Relaxed structures: NaBaAgSnS4

One point defect at a time was put into NaBaAgSnS4: S vacancy; Sn vacancy; Ba vacancy. The perfect cell has 32 atoms. Its lattice was held, and the atoms relaxed.

A neutral S vacancy in NaBaAgSnS4 (I-4), 32-atom cell, relaxed in r2SCAN:
31
Lattice="7.1217 7.1217 0 -7.1217 7.1217 0 0 -7.1217 8.1533" pbc="T T T"
Na 0 -0.013 0.025
Ag 3.468 3.533 0.129
Na -0.063 7.088 0.094
Ag -3.563 3.595 0.192
S 1.452 9.374 0.656
S -1.489 12.001 0.693
S 1.388 2.208 0.776
S -1.488 4.844 0.789
Ba 3.41 6.989 1.953
Ba -3.576 7.155 1.96
Sn -0.004 10.689 2.063
Sn -0.24 3.296 2.348
S 1.342 4.997 3.347
S -5.736 5.006 3.37
S -1.315 9.204 3.431
Na -3.422 3.595 3.681
Ag 0.067 7.092 3.854
Na 3.593 3.621 4.065
Ag 0.118 -0.032 4.426
S -2.023 -1.187 4.628
S -4.876 1.466 4.613
S 2.082 1.39 4.746
S -2.117 5.772 4.716
Sn -3.526 0.097 6.036
Sn 3.538 -0.037 6.087
Ba 0.069 3.676 6.142
Ba 0.053 -3.613 6.221
S -4.876 -1.395 7.35
S 2.152 -1.459 7.442
S -2.179 1.513 7.424
S 4.863 1.41 7.469

A neutral S vacancy in NaBaAgSnS4 (I-4), 32-atom cell, relaxed in PBEsol:
31
Lattice="7.0589 7.0589 0 -7.0589 7.0589 0 0 -7.0589 8.0009" pbc="T T T"
Ag 3.435 3.514 0.127
Na -0.069 7.031 0.112
Ag -3.525 3.56 0.161
S 1.469 9.3 0.633
S 1.408 2.182 0.741
S -1.513 11.893 0.666
S -1.49 4.788 0.779
Ba 3.37 6.934 1.916
Ba -3.542 7.085 1.926
Sn -0.009 10.597 2.04
Sn -0.227 3.238 2.324
S 1.333 4.965 3.3
S -5.684 4.984 3.358
S -1.302 9.082 3.395
Na -3.382 3.548 3.583
Ag 0.081 7.023 3.817
Na 3.577 3.595 3.969
Ag 0.119 -0.014 4.309
S -1.981 -1.154 4.506
S -4.891 1.45 4.512
S 2.037 1.396 4.628
S -2.052 5.729 4.598
Sn -3.504 0.099 5.925
Sn 3.502 -0.039 5.965
Ba 0.073 3.632 6.029
Ba 0.046 -3.573 6.112
S -4.821 -1.429 7.242
S 2.132 -1.48 7.325
S -2.174 1.539 7.313
S 4.804 1.434 7.353
Na -0.005 7.041 7.996

A neutral Sn vacancy in NaBaAgSnS4 (I-4), 32-atom cell, spin-polarized, relaxed in r2SCAN:
{"group": "I-4", "cell": {"a": 10.072, "c": 16.307}, "sites": [["Ag", "8g", 0.2349, 0.2421, 0.8725], ["Ba", "4e", 0, 0, 0.2675], ["Ba", "4f", 0, 0.5, 0.5025], ["Na", "8g", 0.2222, 0.7693, 0.4169], ["S", "8g", 0.0005, 0.8056, 0.0864], ["S", "8g", 0.0007, 0.6996, 0.8331], ["S", "8g", 0.0169, 0.3058, 0.3361], ["S", "8g", 0.0399, 0.7935, 0.5741], ["Sn", "2a", 0, 0, 0], ["Sn", "2c", 0, 0.5, 0.25], ["Sn", "2d", 0, 0.5, 0.75]]}

A neutral Sn vacancy in NaBaAgSnS4 (I-4), 32-atom cell, spin-polarized, relaxed in PBEsol:
{"group": "I-4", "cell": {"a": 9.983, "c": 16.002}, "sites": [["Ag", "8g", 0.233, 0.2409, 0.8725], ["Ba", "4e", 0, 0, 0.2684], ["Ba", "4f", 0, 0.5, 0.5038], ["Na", "8g", 0.2197, 0.7708, 0.4195], ["S", "8g", 0.0008, 0.8046, 0.0891], ["S", "8g", 0.0018, 0.7023, 0.8346], ["S", "8g", 0.0219, 0.3042, 0.3381], ["S", "8g", 0.0417, 0.7941, 0.5746], ["Sn", "2a", 0, 0, 0], ["Sn", "2c", 0, 0.5, 0.25], ["Sn", "2d", 0, 0.5, 0.75]]}

A neutral Ba vacancy in NaBaAgSnS4 (I-4), 32-atom cell, relaxed in r2SCAN:
{"group": "I-4", "cell": {"a": 10.072, "c": 16.307}, "sites": [["Ag", "8g", 0.2434, 0.2491, 0.6482], ["Ba", "2b", 0, 0, 0.5], ["Ba", "2c", 0, 0.5, 0.25], ["Ba", "2d", 0, 0.5, 0.75], ["Na", "8g", 0.1862, 0.2217, 0.9444], ["S", "8g", 0.007, 0.8043, 0.3359], ["S", "8g", 0.0083, 0.3046, 0.5801], ["S", "8g", 0.0131, 0.7958, 0.8258], ["S", "8g", 0.0198, 0.3022, 0.0869], ["Sn", "4e", 0, 0, 0.2502], ["Sn", "4f", 0, 0.5, 0.0056]]}

A neutral Ba vacancy in NaBaAgSnS4 (I-4), 32-atom cell, relaxed in PBEsol:
{"group": "I-4", "cell": {"a": 9.983, "c": 16.002}, "sites": [["Ag", "8g", 0.2422, 0.2484, 0.647], ["Ba", "2b", 0, 0, 0.5], ["Ba", "2c", 0, 0.5, 0.25], ["Ba", "2d", 0, 0.5, 0.75], ["Na", "8g", 0.19, 0.222, 0.9446], ["S", "8g", 0.007, 0.8024, 0.3377], ["S", "8g", 0.0099, 0.3026, 0.5816], ["S", "8g", 0.0151, 0.7931, 0.8269], ["S", "8g", 0.0219, 0.3008, 0.0896], ["Sn", "4e", 0, 0, 0.25], ["Sn", "4f", 0, 0.5, 0.0061]]}
